Relaxed structures: Ga2SbAs

In Ga2SbAs, one As atom in 6 (site 2 of 2) was replaced by S, Te or Bi. All runs used one cell of 24 atoms, in which the atoms and the lattice relaxed.

S substituting for As (site 2 of 2) in Ga2SbAs (Pmm2), 1 in 6, relaxed in PBE (VASP):
24
Lattice="-5.9552 -4.257 0.0002 5.9552 -4.257 -0.0002 -0.0003 4.257 12.7631" pbc="T T T"
Sb 4.433 -4.257 2.081
Ga -3.08 -2.141 2.135
Ga 2.876 -2.116 2.135
Sb -1.504 -4.257 2.152
Sb -4.486 -2.128 4.392
Sb 1.469 -2.129 4.392
Ga -0.111 0 4.403
Ga -0.11 -4.257 4.468
Ga -2.894 -2.113 6.546
Ga 3.061 -2.144 6.546
As -1.483 0 6.508
As -1.509 -4.257 6.562
Ga 0.108 -4.257 8.496
As -4.434 -2.143 8.529
As 1.521 -2.114 8.529
Ga 0.082 0 8.487
Ga 3.087 -2.161 10.478
Ga -2.868 -2.096 10.478
As -1.445 0 10.493
S 4.504 0 10.476
Ga -0.08 -4.257 12.548
Sb 1.486 -2.11 12.62
Ga -0.113 0 12.608
Sb 1.486 2.11 12.62

Te substituting for As (site 2 of 2) in Ga2SbAs (Pmm2), 1 in 6, relaxed in PBE (VASP):
24
Lattice="-6.0294 -4.2943 0.0062 6.0294 -4.2943 -0.0062 -0.0134 4.2943 12.875" pbc="T T T"
Ga -0.011 0 0.044
Sb -1.523 -4.294 2.151
Sb 4.483 -4.294 2.228
Ga -3.094 -2.156 2.178
Ga 2.935 -2.139 2.172
Ga -0.083 -4.294 4.446
Sb -4.534 -2.148 4.432
Sb 1.495 -2.146 4.426
Ga -0.08 0 4.508
As -1.512 -4.294 6.52
Ga 3.13 -2.153 6.57
Ga -2.9 -2.141 6.576
As -1.503 0 6.576
Ga 0.182 -4.294 8.374
As -4.5 -2.159 8.532
As 1.529 -2.136 8.525
Ga 0.066 0 8.551
Ga 2.966 -2.325 10.558
Ga -3.064 -1.969 10.564
As -1.487 0 10.58
Te 4.514 0 10.587
Ga -0.146 0 12.715
Sb 1.482 -2.12 12.781
Sb 1.482 2.12 12.781

Bi substituting for As (site 2 of 2) in Ga2SbAs (Pmm2), 1 in 6, relaxed in PBE (VASP):
24
Lattice="-6.0262 -4.2765 0.0009 6.0262 -4.2765 -0.0009 -0.0019 4.2765 12.832" pbc="T T T"
Ga 5.987 -4.276 0.055
Sb -1.517 -4.276 2.114
Ga -3.085 -2.134 2.155
Ga 2.941 -2.142 2.154
Sb 4.504 -4.276 2.265
Ga -0.08 -4.276 4.398
Sb -4.522 -2.139 4.408
Sb 1.504 -2.138 4.407
Ga -0.074 0 4.524
As -1.492 -4.276 6.464
Ga -2.901 -2.148 6.558
Ga 3.125 -2.129 6.557
As -1.503 0 6.576
Ga 0.151 -4.276 8.367
As -4.503 -2.134 8.494
As 1.524 -2.142 8.493
Ga 0.072 0 8.546
Ga 2.998 -2.27 10.516
Ga -3.029 -2.007 10.517
As -1.506 0 10.549
Bi 4.529 0 10.569
Ga -0.109 0 12.647
Sb 1.494 -2.136 12.741
Sb 1.494 2.136 12.741
